OsFe2Rh11C6 (Cm)

The starting structure is that of FeRh6B3 (Cm), with the Rh on one of its sites replaced by Os, and B replaced by C.

Method
VASP relaxed the atoms and the lattice in PBE, with PBE PAW potentials (C, Fe_pv, Rh_pv, Os), a 520 eV cutoff, Gaussian smearing of 0.1 eV and 4×4×6 k-points along the computed cell's own vectors. The spins are collinear and spin–orbit coupling is left out, so no moment has an orbital part. An atom's moment is the part within a sphere round it, so the atoms' moments needn't add up to the cell's. In a test, such moments on V to Ni lay typically 0.2 to 0.4 μB from measured ordered moments. In a test, a search of spin orders like the one below ended with antiparallel spins for three in four known antiferromagnets, and with parallel ones for seven in eight ferromagnets.

Computing times, on virtual CPUs of a shared Intel Xeon server
Method | k-points | Work | Runs | Total CPU time
PBE (VASP) | 4×4×6 | 1 cell of 20 atoms, relaxed | 7 | 5.4 h
A total includes any relaxation, mostly from another method's geometry, and further runs for band edges, spin states, other properties or references, whose cells and meshes can differ.

The PBE formation energy is against the pure elements, each relaxed by the same method, and has no fitted corrections. In a test on known compounds, such values lay typically 0.05 eV per atom from measured enthalpies, and over 0.18 in one case of ten.

Results
Net spin moment of the 20-atom cell: PBE gives 4.64 μB
Formation energy: PBE gives 0.314 eV/atom
Volume: PBE gives 11.55 Å³ per atom

In PBE the state given has parallel spins, and no gap or one of under 0.1 eV. Its spins started with sizes of 3 μB on Fe. The crystal was first relaxed from a start with parallel spins, and one other pattern of signs was then tried at that geometry. The first state is the one given. The other had antiparallel spins that cancel, and lay 38 meV per atom of Fe above it. An order that wasn't tried may lie lower. The relaxation kept the symmetry of the atoms and their starting spins. Any distortions of under 0.02 Å were then averaged out.

As the formation energy is positive, the crystal is unstable against its elements in this method.

Structure
The crystal is monoclinic (Cm). Its 20-atom cell in JSON:
{"lattice_angstrom": [[6.5053, -3.7212, 0.1895], [6.5053, 3.7212, 0.1895], [0.1228, 0.0, 4.7736]], "species": ["C", "C", "C", "C", "C", "C", "Fe", "Fe", "Rh", "Rh", "Rh", "Rh", "Rh", "Rh", "Rh", "Rh", "Rh", "Rh", "Rh", "Os"], "fractional": [[0.3893, 0.826, 0.2064], [0.8201, 0.8201, 0.2126], [0.826, 0.3893, 0.2064], [0.6132, 0.1765, 0.7374], [0.1628, 0.1628, 0.6871], [0.1765, 0.6132, 0.7374], [0.5643, 0.9167, 0.0194], [0.9167, 0.5643, 0.0194], [0.2423, 0.8652, 0.583], [0.8631, 0.8631, 0.6123], [0.8652, 0.2423, 0.583], [0.7541, 0.1262, 0.1031], [0.1337, 0.1337, 0.0902], [0.1262, 0.7541, 0.1031], [0.3417, 0.3417, 0.9934], [0.4521, 0.4521, 0.5043], [0.447, 0.0839, 0.5188], [0.0839, 0.447, 0.5188], [0.5621, 0.5621, 0.978], [0.6601, 0.6601, 0.4617]]}

Spin moments in μB, in the same order of atoms:
PBE: −0.04 −0.07 −0.04 −0.01 −0.01 −0.01 1.94 1.94 0.03 0.10 0.03 0.05 0.00 0.05 0.14 0.10 0.15 0.15 0.09 0.11